Orthorhombic YInIr2O7 from first principles

YInIr2O7 was modelled from Y2Ir2O7 (Fd-3m) by replacing 50% of the Y by In in an ordered pattern.

How was it computed?
Our DFT code relaxed the cell in PBEsol, with our DFT code's soft PAW datasets, plane waves to 420 eV, Gaussian smearing of 0.1 eV. A copy was also relaxed with the hybrid HSE06 (our DFT code) and the machine-learned potential SevenNet-l3i5.

Computing times, on virtual CPUs of a shared AMD EPYC server
Method | k-points | One run
PBEsol (our DFT code) | 6×6×6 | 1.7 min on 1 CPU
r2SCAN (our DFT code) | 6×6×6 | 82 s on 1 CPU
r2SCAN-L (VASP) | 6×6×6 | not given
HSE06 (our DFT code) | 6×6×6 | 69 s on 12 CPUs
SevenNet-l3i5 | n/a | under 1 s on 1 CPU
One run is the wall time to compute the 22-atom cell from scratch, at fixed geometry with those k-points, plus any analysis of its bands, orbitals and charges, which differs between methods.

HSE06 tends to make a metal's bands too wide and its moments too large, so a GGA is often nearer to measurement. The density of states is a broadened average over interpolated bands, and can be 20% or more from the value at the Fermi level itself.

Where are the atoms?
The crystal is orthorhombic, Imma (No. 74), with a = 7.002 Å, b = 7.220 Å, c = 10.043 Å. Its sites are O 4e (0, 1/4, 0.6261), 16j (0.206, 0.036, 0.1296), 4e (0, 3/4, 0.0874), 4e (0, 1/4, 0.3411); In 4d (1/4, 1/4, 3/4); Y 4b (0, 0, 1/2); Ir 4c (1/4, 1/4, 1/4), 4a (0, 0, 0).

What is known of its stability?
At 0 K, PBEsol finds no imaginary vibration at the zone centre. Its PBEsol energy of mixing from Y2Ir2O7 and In2Ir2O7 in the Fd-3m structure is −4 meV/atom.

What does the calculation predict?
Property | PBEsol | HSE06 | SevenNet-l3i5
Formation energy (eV/atom) | −1.683 | −1.622 | −1.602
Volume per atom (Å³) | 11.54 | 11.48 | 12.03
Bulk modulus (GPa) | 212 | n/a | 190
Density of states within 0.4 eV of E_F (states/eV per atom) | 0.45 | 0.14 | n/a
Shear modulus (GPa) | 95 | n/a | 78
Debye temperature from elasticity (K) | 473 | n/a | 435

It has no band gap in PBEsol, and the states at the Fermi level are mainly Ir d and O p. It has none in HSE06 either.